Relaxed structures: In5PAs4

The amount of Ge in In5PAs4 was varied, by putting it in place of one As atom (site 1 of 4) in cells of 40 and 10 atoms. In each cell the atoms and the lattice relaxed.

Ge substituting for As (site 1 of 4) in In5PAs4 (R3m), 6.25% Ge, spin-polarized, relaxed in r2SCAN (VASP):
{"group": "R3m", "cell": {"a": 8.566, "c": 52.764}, "sites": [["As", "3a", 0, 0, 0.1984], ["As", "3a", 0, 0, 0.401], ["As", "3a", 0, 0, 0.6001], ["As", "9b", 0.0006, 0.5003, 0.1992], ["As", "9b", 0.0016, 0.5008, 0.0005], ["As", "9b", 0.1668, 0.3336, 0.7349], ["As", "9b", 0.1677, 0.3353, 0.9329], ["Ge", "3a", 0, 0, 0.0011], ["In", "3a", 0, 0, 0.0503], ["In", "3a", 0, 0, 0.2483], ["In", "3a", 0, 0, 0.4511], ["In", "3a", 0, 0, 0.6502], ["In", "3a", 0, 0, 0.8489], ["In", "9b", 0.0003, 0.5002, 0.2492], ["In", "9b", 0.0011, 0.5006, 0.4516], ["In", "9b", 0.0043, 0.5022, 0.6496], ["In", "9b", 0.1672, 0.3343, 0.1817], ["In", "9b", 0.1673, 0.3345, 0.3841], ["P", "3a", 0, 0, 0.8004], ["P", "9b", 0.1669, 0.3338, 0.1332]]}

Ge substituting for As (site 1 of 4) in In5PAs4 (R3m), 6.25% Ge, spin-polarized, relaxed in PBEsol (VASP):
{"group": "R3m", "cell": {"a": 8.54, "c": 52.538}, "sites": [["As", "3a", 0, 0, 0.3999], ["As", "3a", 0, 0, 0.599], ["As", "3a", 0, 0, 0.8017], ["As", "9b", 0.0004, 0.5002, 0.5984], ["As", "9b", 0.0021, 0.5011, 0.4004], ["As", "9b", 0.167, 0.3339, 0.1342], ["As", "9b", 0.1676, 0.3352, 0.3329], ["Ge", "3a", 0, 0, 0.9989], ["In", "3a", 0, 0, 0.1512], ["In", "3a", 0, 0, 0.3497], ["In", "3a", 0, 0, 0.5488], ["In", "3a", 0, 0, 0.7517], ["In", "3a", 0, 0, 0.9497], ["In", "9b", 0.0011, 0.5005, 0.1517], ["In", "9b", 0.0012, 0.5006, 0.9493], ["In", "9b", 0.1668, 0.3336, 0.0841], ["In", "9b", 0.1672, 0.3345, 0.8817], ["In", "9b", 0.169, 0.338, 0.6837], ["P", "3a", 0, 0, 0.1996], ["P", "9b", 0.0005, 0.5002, 0.2002]]}

Ge substituting for As (site 1 of 4) in In5PAs4 (R3m), 25% Ge, relaxed in r2SCAN (VASP):
10
Lattice="-4.2703 0 0 2.1351 -3.6981 0 2.1351 1.2327 17.7519" pbc="T T T"
In -2.135 -1.233 0.968
As -2.135 -1.233 3.606
In 0 -2.465 4.527
As 0 -2.465 7.171
In 0 0 8.079
P 0 0 10.639
In 2.135 -1.233 11.444
As 2.135 -1.233 14.081
In 0 -2.465 15.022
Ge 0 -2.465 17.662

Ge substituting for As (site 1 of 4) in In5PAs4 (R3m), 25% Ge, relaxed in PBEsol (VASP):
10
Lattice="-4.2555 0 0 2.1277 -3.6853 0 2.1277 1.2284 17.6811" pbc="T T T"
In -2.128 -1.228 0.956
As -2.128 -1.228 3.586
In 0 -2.457 4.507
As 0 -2.457 7.143
In 0 0 8.051
P 0 0 10.6
In 2.128 -1.228 11.397
As 2.128 -1.228 14.027
In 0 -2.457 14.965
Ge 0 -2.457 17.593
